Relaxed structures: HfZrC2

One point defect at a time was put into HfZrC2: Zr vacancy; Zr-on-Hf antisite. The perfect cell has 28 atoms. Its lattice was held, and the atoms relaxed.

A neutral Zr vacancy in HfZrC2 (R-3m), 28-atom cell, relaxed in r2SCAN:
{"group": "R-3", "cell": {"a": 8.748, "c": 16.194}, "sites": [["C", "6c", 0, 0, 0.246], ["C", "18f", 0.043, 0.2359, 0.417], ["C", "18f", 0.0511, 0.2511, 0.9117], ["Hf", "3b", 0, 0, 0.5], ["Hf", "18f", 0.0494, 0.2349, 0.1639], ["Zr", "18f", 0.0504, 0.2424, 0.6665]]}

A neutral Zr-on-Hf antisite in HfZrC2 (R-3m), 28-atom cell, relaxed in r2SCAN:
{"group": "R-3", "cell": {"a": 8.748, "c": 16.194}, "sites": [["C", "6c", 0, 0, 0.2488], ["C", "18f", 0.0475, 0.2379, 0.9154], ["C", "18f", 0.048, 0.2396, 0.4175], ["Hf", "18f", 0.0474, 0.2377, 0.1667], ["Zr", "3a", 0, 0, 0], ["Zr", "3b", 0, 0, 0.5], ["Zr", "18f", 0.048, 0.2383, 0.6667]]}
